Relaxed structures: SnGe7Si4

Biaxial strain was applied to SnGe7Si4 in the (001) plane. Positive strain is tensile. Indices refer to the conventional cell of the ordered crystal (P1). The atoms and the rest of the lattice relaxed, so that the only stress is the imposed one.

SnGe7Si4 (P1), relaxed in PBEsol (our DFT code):
12
Lattice="-6.9282 0 0.0001 2.3165 0.0029 -6.5305 3.4605 -6.0005 -0.0001" pbc="T T T"
Sn -1.707 -4.967 -6.138
Si 1.707 -3.009 -6.1
Ge -1.704 -1.022 -6.135
Si 1.768 -3.006 -3.706
Ge -1.746 -1.023 -3.673
Ge -1.763 -4.964 -3.548
Ge 0.588 -4.961 -2.869
Ge 0.594 -1.063 -2.867
Si -2.918 -2.967 -2.833
Si -2.797 -2.885 -0.462
Ge 0.455 -4.967 -0.431
Ge 0.616 -1.151 -0.42

SnGe7Si4 (P1), relaxed in LDA (GPAW):
12
Lattice="-6.8794 0.0001 0.0002 2.3002 0.0028 -6.4845 3.4362 -5.9605 -0.0002" pbc="T T T"
Sn -1.695 -4.935 -6.094
Si 1.696 -2.988 -6.058
Ge -1.694 -1.013 -6.091
Si 1.755 -2.986 -3.68
Ge -1.732 -1.014 -3.648
Ge -1.749 -4.934 -3.528
Ge 0.583 -4.931 -2.848
Si -2.897 -2.949 -2.814
Ge 0.589 -1.053 -2.846
Si -2.78 -2.871 -0.457
Ge 0.457 -4.936 -0.428
Ge 0.61 -1.136 -0.417

SnGe7Si4 (P1), relaxed in HISS+SOC (our DFT code):
12
Lattice="-6.8999 0.0001 -0.0012 2.3057 0.0028 -6.5018 3.4464 -5.978 0.0006" pbc="T T T"
Sn -1.704 -4.951 -6.11
Si 1.702 -2.996 -6.078
Ge -1.701 -1.016 -6.11
Si 1.757 -2.995 -3.687
Ge -1.737 -1.017 -3.658
Ge -1.754 -4.948 -3.537
Ge 0.584 -4.946 -2.855
Ge 0.592 -1.055 -2.853
Si -2.902 -2.958 -2.823
Si -2.791 -2.879 -0.456
Ge 0.456 -4.951 -0.428
Ge 0.612 -1.139 -0.419

SnGe7Si4 (P1), -1.6% biaxial strain in the (001) plane, relaxed in r2SCAN (our DFT code):
12
Lattice="-6.8257 0.0001 -0.0005 2.2816 0.0028 -6.5779 3.4093 -5.9126 0.0001" pbc="T T T"
Sn -1.682 -4.895 -6.167
Ge -1.681 -1.006 -6.172
Si 1.682 -2.964 -6.14
Si 1.74 -2.962 -3.741
Ge -1.719 -1.008 -3.71
Ge -1.737 -4.893 -3.581
Ge 0.581 -4.89 -2.88
Ge 0.585 -1.048 -2.878
Si -2.874 -2.923 -2.847
Si -2.756 -2.842 -0.474
Ge 0.447 -4.895 -0.445
Ge 0.607 -1.134 -0.435

SnGe7Si4 (P1), -1.6% biaxial strain in the (001) plane, relaxed in PBEsol (our DFT code):
12
Lattice="-6.8173 0 0.0001 2.2794 0.0028 -6.5754 3.4051 -5.9045 -0.0001" pbc="T T T"
Sn -1.678 -4.886 -6.164
Ge -1.677 -1.005 -6.167
Si 1.678 -2.961 -6.133
Si 1.74 -2.959 -3.741
Ge -1.718 -1.007 -3.709
Ge -1.735 -4.885 -3.579
Ge 0.582 -4.882 -2.879
Ge 0.583 -1.048 -2.877
Si -2.874 -2.918 -2.845
Si -2.751 -2.837 -0.476
Ge 0.447 -4.887 -0.446
Ge 0.606 -1.135 -0.435

SnGe7Si4 (P1), -1.6% biaxial strain in the (001) plane, relaxed in HISS+SOC (our DFT code):
12
Lattice="-6.79 0.0001 -0.0012 2.269 0.0027 -6.5416 3.3915 -5.8823 0.0005" pbc="T T T"
Sn -1.675 -4.87 -6.132
Si 1.673 -2.948 -6.108
Ge -1.674 -1 -6.138
Si 1.73 -2.947 -3.718
Ge -1.71 -1.001 -3.69
Ge -1.726 -4.869 -3.565
Ge 0.578 -4.867 -2.864
Ge 0.581 -1.04 -2.862
Si -2.858 -2.908 -2.833
Si -2.746 -2.831 -0.469
Ge 0.448 -4.871 -0.442
Ge 0.602 -1.123 -0.433

SnGe7Si4 (P1), -0.8% biaxial strain in the (001) plane, relaxed in r2SCAN (our DFT code):
12
Lattice="-6.8812 0.0001 -0.0005 2.3002 0.0028 -6.5574 3.437 -5.9606 0.0002" pbc="T T T"
Sn -1.697 -4.935 -6.155
Ge -1.695 -1.014 -6.157
Si 1.696 -2.988 -6.125
Si 1.754 -2.986 -3.725
Ge -1.733 -1.016 -3.694
Ge -1.75 -4.932 -3.567
Ge 0.584 -4.93 -2.875
Ge 0.59 -1.055 -2.873
Si -2.897 -2.947 -2.842
Si -2.779 -2.866 -0.467
Ge 0.451 -4.935 -0.438
Ge 0.612 -1.142 -0.428

SnGe7Si4 (P1), -0.8% biaxial strain in the (001) plane, relaxed in PBEsol (our DFT code):
12
Lattice="-6.8728 0 0.0001 2.2979 0.0029 -6.5525 3.4328 -5.9525 -0.0001" pbc="T T T"
Sn -1.692 -4.926 -6.151
Ge -1.691 -1.013 -6.151
Si 1.693 -2.985 -6.116
Si 1.754 -2.983 -3.723
Ge -1.732 -1.015 -3.691
Ge -1.749 -4.925 -3.564
Ge 0.585 -4.921 -2.874
Ge 0.589 -1.056 -2.872
Si -2.896 -2.943 -2.839
Si -2.774 -2.861 -0.469
Ge 0.451 -4.927 -0.439
Ge 0.611 -1.143 -0.428

SnGe7Si4 (P1), -0.8% biaxial strain in the (001) plane, relaxed in HISS+SOC (our DFT code):
12
Lattice="-6.8452 0.0001 -0.0012 2.2875 0.0028 -6.5213 3.419 -5.9302 0.0005" pbc="T T T"
Sn -1.689 -4.911 -6.121
Si 1.688 -2.972 -6.093
Ge -1.688 -1.008 -6.124
Si 1.743 -2.971 -3.702
Ge -1.723 -1.009 -3.674
Ge -1.74 -4.909 -3.55
Ge 0.581 -4.907 -2.859
Ge 0.586 -1.047 -2.858
Si -2.88 -2.933 -2.828
Si -2.769 -2.855 -0.463
Ge 0.452 -4.911 -0.435
Ge 0.607 -1.131 -0.426

SnGe7Si4 (P1), +0.8% biaxial strain in the (001) plane, relaxed in r2SCAN (our DFT code):
12
Lattice="-6.9922 0.0001 -0.0005 2.3373 0.0029 -6.5189 3.4924 -6.0568 0.0002" pbc="T T T"
Sn -1.725 -5.015 -6.133
Si 1.725 -3.036 -6.097
Ge -1.722 -1.031 -6.131
Si 1.782 -3.034 -3.695
Ge -1.761 -1.032 -3.664
Ge -1.778 -5.012 -3.54
Ge 0.59 -5.009 -2.866
Ge 0.601 -1.071 -2.864
Si -2.941 -2.996 -2.832
Si -2.825 -2.914 -0.455
Ge 0.46 -5.015 -0.424
Ge 0.621 -1.159 -0.415

SnGe7Si4 (P1), +0.8% biaxial strain in the (001) plane, relaxed in PBEsol (our DFT code):
12
Lattice="-6.9836 0 0.0004 2.3352 0.0029 -6.509 3.4881 -6.0485 -0.0002" pbc="T T T"
Sn -1.72 -5.007 -6.125
Si 1.722 -3.032 -6.085
Ge -1.718 -1.03 -6.12
Si 1.781 -3.03 -3.69
Ge -1.76 -1.031 -3.656
Ge -1.777 -5.004 -3.532
Ge 0.591 -5 -2.863
Ge 0.599 -1.071 -2.861
Si -2.94 -2.992 -2.827
Si -2.819 -2.91 -0.455
Ge 0.459 -5.007 -0.424
Ge 0.621 -1.159 -0.413

SnGe7Si4 (P1), +0.8% biaxial strain in the (001) plane, relaxed in HISS+SOC (our DFT code):
12
Lattice="-6.9556 0.0001 -0.0012 2.3244 0.0029 -6.4832 3.4742 -6.0258 0.0006" pbc="T T T"
Sn -1.718 -4.99 -6.099
Si 1.716 -3.02 -6.065
Ge -1.715 -1.024 -6.097
Si 1.771 -3.018 -3.673
Ge -1.751 -1.025 -3.644
Ge -1.767 -4.988 -3.524
Ge 0.587 -4.985 -2.85
Si -2.924 -2.982 -2.818
Ge 0.597 -1.063 -2.849
Si -2.814 -2.903 -0.45
Ge 0.46 -4.991 -0.422
Ge 0.617 -1.147 -0.412

SnGe7Si4 (P1), +1.6% biaxial strain in the (001) plane, relaxed in r2SCAN (our DFT code):
12
Lattice="-7.0477 0.0001 -0.0004 2.356 0.0029 -6.5008 3.5202 -6.1048 0.0001" pbc="T T T"
Sn -1.739 -5.055 -6.122
Si 1.739 -3.06 -6.083
Ge -1.736 -1.039 -6.118
Si 1.796 -3.058 -3.682
Ge -1.775 -1.04 -3.65
Ge -1.792 -5.051 -3.527
Ge 0.594 -5.048 -2.861
Ge 0.606 -1.079 -2.86
Si -2.963 -3.021 -2.827
Ge 0.464 -5.055 -0.418
Si -2.848 -2.938 -0.449
Ge 0.626 -1.167 -0.409

SnGe7Si4 (P1), +1.6% biaxial strain in the (001) plane, relaxed in PBEsol (our DFT code):
12
Lattice="-7.039 0 0.0024 2.3556 0.0029 -6.4849 3.5158 -6.0965 -0.0013" pbc="T T T"
Sn -1.733 -5.047 -6.108
Si 1.738 -3.056 -6.066
Ge -1.73 -1.039 -6.102
Si 1.797 -3.054 -3.672
Ge -1.773 -1.04 -3.636
Ge -1.79 -5.043 -3.512
Ge 0.596 -5.04 -2.859
Ge 0.606 -1.078 -2.856
Si -2.962 -3.017 -2.821
Ge 0.463 -5.047 -0.416
Si -2.843 -2.934 -0.448
Ge 0.625 -1.167 -0.406

SnGe7Si4 (P1), +1.6% biaxial strain in the (001) plane, relaxed in LDA (GPAW):
12
Lattice="-6.9898 0.0001 0.0019 2.3388 0.0028 -6.4373 3.4913 -6.0559 -0.0011" pbc="T T T"
Sn -1.722 -5.015 -6.063
Ge -1.719 -1.029 -6.057
Si 1.726 -3.036 -6.023
Si 1.783 -3.033 -3.644
Ge -1.759 -1.03 -3.61
Ge -1.776 -5.013 -3.492
Ge 0.591 -5.01 -2.837
Si -2.94 -2.997 -2.801
Ge 0.6 -1.067 -2.835
Ge 0.465 -5.015 -0.412
Si -2.826 -2.919 -0.442
Ge 0.619 -1.152 -0.402

SnGe7Si4 (P1), +1.6% biaxial strain in the (001) plane, relaxed in HISS+SOC (our DFT code):
12
Lattice="-7.0108 0.0001 -0.0013 2.3428 0.003 -6.4654 3.5018 -6.0736 0.0007" pbc="T T T"
Sn -1.732 -5.03 -6.089
Si 1.73 -3.044 -6.052
Ge -1.728 -1.032 -6.085
Si 1.784 -3.042 -3.66
Ge -1.765 -1.033 -3.63
Ge -1.781 -5.027 -3.511
Ge 0.59 -5.025 -2.846
Si -2.947 -3.006 -2.813
Ge 0.602 -1.07 -2.844
Ge 0.465 -5.03 -0.415
Si -2.837 -2.927 -0.445
Ge 0.622 -1.156 -0.406

SnGe7Si4 (P1), +1.6% biaxial strain in the (001) plane, other dimensions held, relaxed in r2SCAN (our DFT code):
12
Lattice="-7.0477 0.0001 -0.0006 2.3558 0.0029 -6.5378 3.5202 -6.1048 0.0002" pbc="T T T"
Sn -1.74 -5.055 -6.153
Ge -1.736 -1.04 -6.151
Si 1.738 -3.06 -6.117
Si 1.796 -3.057 -3.705
Ge -1.775 -1.041 -3.673
Ge -1.791 -5.051 -3.55
Ge 0.594 -5.048 -2.875
Ge 0.606 -1.079 -2.873
Si -2.964 -3.021 -2.841
Si -2.848 -2.939 -0.454
Ge 0.464 -5.054 -0.423
Ge 0.625 -1.167 -0.414

SnGe7Si4 (P1), +1.6% biaxial strain in the (001) plane, other dimensions held, relaxed in PBEsol (our DFT code):
12
Lattice="-7.039 0 0.0001 2.3536 0.0029 -6.5305 3.5158 -6.0965 -0.0001" pbc="T T T"
Sn -1.735 -5.046 -6.147
Si 1.735 -3.056 -6.108
Ge -1.732 -1.039 -6.144
Si 1.796 -3.053 -3.7
Ge -1.774 -1.04 -3.666
Ge -1.79 -5.043 -3.542
Ge 0.596 -5.04 -2.875
Ge 0.605 -1.079 -2.873
Si -2.963 -3.017 -2.839
Si -2.843 -2.935 -0.455
Ge 0.463 -5.046 -0.422
Ge 0.624 -1.167 -0.412

SnGe7Si4 (P1), +1.6% biaxial strain in the (001) plane, other dimensions held, relaxed in HISS+SOC (our DFT code):
12
Lattice="-7.0108 0.0001 -0.0009 2.3432 0.0029 -6.502 3.5018 -6.0736 0.0004" pbc="T T T"
Sn -1.732 -5.03 -6.119
Si 1.73 -3.043 -6.085
Ge -1.728 -1.033 -6.117
Si 1.785 -3.042 -3.682
Ge -1.764 -1.034 -3.652
Ge -1.781 -5.027 -3.534
Ge 0.59 -5.025 -2.86
Ge 0.602 -1.07 -2.858
Si -2.947 -3.006 -2.827
Ge 0.465 -5.03 -0.42
Si -2.837 -2.928 -0.449
Ge 0.621 -1.155 -0.411
